Computed properties of Mg2Au3Ag2Hg2 (Cm)

This crystal was modelled from Mg2Au3Ag4 (C2/m) by replacing 50% of the Ag by Hg in an ordered pattern.

How was it computed?
PBEsol: plane-wave DFT (VASP), gave the structure
MACE-MPA-0: machine-learned potential, relaxed for itself
r2SCAN: meta-GGA DFT (VASP), relaxed for itself

Computing times, on virtual CPUs of a shared Intel Xeon server
Method | k-points | One run
PBEsol (VASP) | 9×9×4 | 4.7 min on 1 CPU
r2SCAN-L (VASP) | 9×9×4 | 2.8 min on 4 CPUs
r2SCAN (VASP) | 9×9×4 | 2.2 min on 6 CPUs
MACE-MPA-0 | n/a | under 1 s on 1 CPU
One run is the wall time to compute the 9-atom cell from scratch, at fixed geometry with those k-points, plus any analysis of its bands, orbitals and charges, which differs between methods.

The density of states is a broadened average over interpolated bands, and can be 20% or more from the value at the Fermi level itself.

Where are the atoms?
The crystal is monoclinic (Cm). Its primitive cell in fractional coordinates:
a, b, c = 5.178, 5.178, 8.908 Å; α, β, γ = 108.96°, 108.96°, 45.72°
Mg 0.3346 0.3346 0.7742
Mg 0.6644 0.6644 0.2284
Hg 0.0038 0.0038 0.6644
Hg 0.3341 0.3341 0.1115
Ag 0.0006 0.0006 0.3365
Ag 0.666 0.666 0.8908
Au 0.9993 0.9993 0.999
Au 0.324 0.324 0.4366
Au 0.6732 0.6732 0.5585

What does the calculation predict?
Property | Method and value
Formation energy (eV/atom) | PBEsol gives −0.271, MACE-MPA-0 gives −0.226, r2SCAN gives −0.233
Volume per atom (Å³) | PBEsol gives 17.78, MACE-MPA-0 gives 18.89, r2SCAN gives 18.31
Bulk modulus (GPa) | MACE-MPA-0 gives 77
Density of states within 0.4 eV of E_F (states/eV per atom) | PBEsol gives 0.26, r2SCAN gives 0.25

It has no band gap in PBEsol.

What is known of its stability?
At 0 K, MACE-MPA-0 finds no imaginary vibration in a supercell of 72 atoms.